Crystal record: SmNi2Ge (Pnma)

The starting structure is that of HoPt2Si (Pnma), with Ho replaced by Sm, Pt replaced by Ni, and Si replaced by Ge.

VASP relaxed the atoms and the lattice in PBE, with PBE PAW potentials (Ni_pv, Ge_d, Sm_3), a 520 eV cutoff, Gaussian smearing of 0.1 eV and 4×4×5 k-points along the computed cell's own vectors. The spins are collinear and spin–orbit coupling is left out, so no moment has an orbital part. An atom's moment is the part within a sphere round it, so the atoms' moments needn't add up to the cell's.

Computing times, on virtual CPUs of a shared Intel Xeon server
Method | k-points | Work | Runs | Total CPU time
PBE (VASP) | 4×4×5 | 1 cell of 16 atoms, relaxed | 5 | 2.8 h
A total includes any relaxation, mostly from another method's geometry, and further runs for band edges, spin states, other properties or references, whose cells and meshes can differ.

The 4f electrons of Sm are frozen in the core, as in Sm³⁺, so no computed moment includes theirs. By Hund's rules the free ion has 0.71 μB, from spin and orbit together, and a crystal's field can lower that. The PBE formation energy is against the pure elements, each relaxed by the same method, and has no fitted corrections. In a test on known compounds, such values lay typically 0.05 eV per atom from measured enthalpies, and over 0.18 in one case of ten. It doesn't show whether the crystal is stable against other compounds.

The crystal is orthorhombic, Pnma (No. 62), with a = 7.267 Å, b = 6.462 Å, c = 5.622 Å. These and the sites are of the conventional cell, and the computed one has 16 atoms.

Element | Site | Position | Spin moment in PBE, without the 4f electrons of Sm (μB)
Ni | 8d | 0.1705, 0.0579, 0.5850 | 0.00
Ge | 4c | 0.1253, 3/4, 0.3439 | 0.00
Sm | 4c | 0.0321, 1/4, 0.1558 | 0.00

Property | Method and value
Net spin moment of the 16-atom cell, without the 4f electrons of Sm | PBE gives 0.00 μB
Formation energy | PBE gives −0.586 eV/atom
Volume | PBE gives 16.50 Å³ per atom

In PBE the state given has no atom with a moment of 0.1 μB or more, and no gap or one of under 0.1 eV. Its spins started with sizes of 1.5 μB on Ni. The crystal was first relaxed from a start with parallel spins, and two other patterns of signs were then tried at that geometry. Both ended with much the same moments as the first. An order that wasn't tried may lie lower. The relaxation kept the symmetry of the atoms and their starting spins. Any distortions of under 0.02 Å were then averaged out.